Crystal record: Cd4HgSe5 (Imm2)

Cd4HgSe5 was derived from Cd4HgS5 (Imm2; itself made from CdS by substitution) by replacing S by Se.

Method
The geometry is from PBEsol (our DFT code, 420 eV cutoff) under symmetry constraints. Single-point runs followed with the hybrid HSE06@PBE (GPAW). Values from the machine-learned potential PET-OMat-S follow a separate relaxation.

Computing times, on virtual CPUs of a shared Intel Xeon (Granite Rapids) server
Method | k-points | One run
PBEsol (our DFT code) | 6×6×6 | 6.4 min on 1 CPU
r2SCAN (our DFT code) | 6×6×6 | 3.6 min on 2 CPUs
HSE06@PBE (GPAW) | 3×3×3 | not given
PET-OMat-S | n/a | under 1 s on 1 CPU
One run is the wall time to compute the 10-atom cell from scratch, at fixed geometry with those k-points, plus any analysis of its bands, orbitals and charges, which differs between methods.

Spin-orbit coupling is left out of the properties listed below, though the crystal holds Hg.

Structure
The crystal is orthorhombic (Imm2). Its primitive cell in extended XYZ format, in Å:
10
Lattice="2.1566 -10.7684 3.0433 -2.1566 10.7684 3.0433 -2.1566 -10.7684 -3.0433" pbc="T T T"
Se 0 -15.078 1.527
Se 0 -2.17 1.53
Se 0 -10.768 1.5
Se -2.157 -8.598 -1.513
Se 0 -6.459 1.527
Cd -2.157 2.163 3.042
Cd -2.157 -6.456 3.041
Cd -2.157 6.456 3.041
Cd -2.157 -2.163 3.042
Hg 0 0 0.001

Cd has 4 Se at 2.63 to 2.64 Å; Hg has 4 Se at 2.65 Å.

Stability
At 0 K, PBEsol finds no imaginary vibration at the zone centre.

Properties
Property | PBEsol | HSE06@PBE | PET-OMat-S
Band gap (eV) | 0.14 | 1.03 | n/a
Formation energy (eV/atom) | −0.494 | n/a | −0.536
Volume per atom (Å³) | 28.27 | n/a | 30.09
Bulk modulus (GPa) | 52 | n/a | 44
Shear modulus (GPa) | 15 | n/a | 15
Highest TO phonon at Γ (cm⁻¹) | 191 | n/a | 179

The PBEsol gap is so narrow that the bands may be crossed or inverted. The force field Stillinger-Weber disagrees on the highest TO phonon at Γ, giving 256 cm⁻¹.